Computed properties of NiPtCu8 (P2/m)

This crystal was derived from NiCu4 (R-3m) by replacing 50% of the Ni by Rh in an ordered pattern, then replacing Rh by Pt.

The geometry is from r2SCAN (500 eV cutoff) under symmetry constraints. Values from the hybrid HSE06, PBEsol and the machine-learned potential SevenNet-l3i5 follow a separate relaxation.

Computing times, on virtual CPUs of a shared AMD EPYC server
Method | k-points | One run
r2SCAN | 12×7×3 | 1.8 min on 1 CPU
PBEsol | 12×7×3 | 81 s on 1 CPU
r2SCAN (second run) | 12×7×3 | 68 s on 1 CPU
HSE06 | 11×7×3 | 70 s on 8 CPUs
SevenNet-l3i5 | n/a | under 1 s on 1 CPU
One run is the wall time to compute the 10-atom cell from scratch, at fixed geometry with those k-points, plus any analysis of its bands, orbitals and charges, which differs between methods.

The properties listed below are for a state with no moment on Ni. HSE06 tends to make a metal's bands too wide and its moments too large, so a GGA is often nearer to measurement. The density of states is a broadened average over interpolated bands, and can be 20% or more from the value at the Fermi level itself.

The crystal is monoclinic (P2/m). Its primitive cell in POSCAR format:
NiPtCu8
1.0
2.6009 0 0
0 -4.3719 -0.0362
0 1.372 -10.3706
Pt Ni Cu
1 1 8
Direct
0 0 0
0.5 0.5 0
0 0.8004 0.4022
0.5 0.3019 0.4007
0 0.1996 0.5978
0.5 0.6981 0.5993
0.5 0.1017 0.7929
0 0.5939 0.7964
0.5 0.8983 0.2071
0 0.4061 0.2036

Formation energy (eV/atom): r2SCAN gives −0.037, HSE06 gives −0.039, PBEsol gives −0.036, SevenNet-l3i5 gives −0.042
Volume per atom (Å³): r2SCAN gives 11.81, HSE06 gives 12.19, PBEsol gives 11.67, SevenNet-l3i5 gives 12.18
Bulk modulus (GPa): PBEsol gives 187, SevenNet-l3i5 gives 160
Density of states at E_F (states/eV per atom): r2SCAN gives 0.38, HSE06 gives 0.27, PBEsol gives 0.41
Shear modulus (GPa): PBEsol gives 71, SevenNet-l3i5 gives 48
Debye temperature from elasticity (K): PBEsol gives 377, SevenNet-l3i5 gives 314

It has no band gap in r2SCAN. It has none in HSE06 either.

At 0 K, r2SCAN finds no imaginary vibration at the zone centre.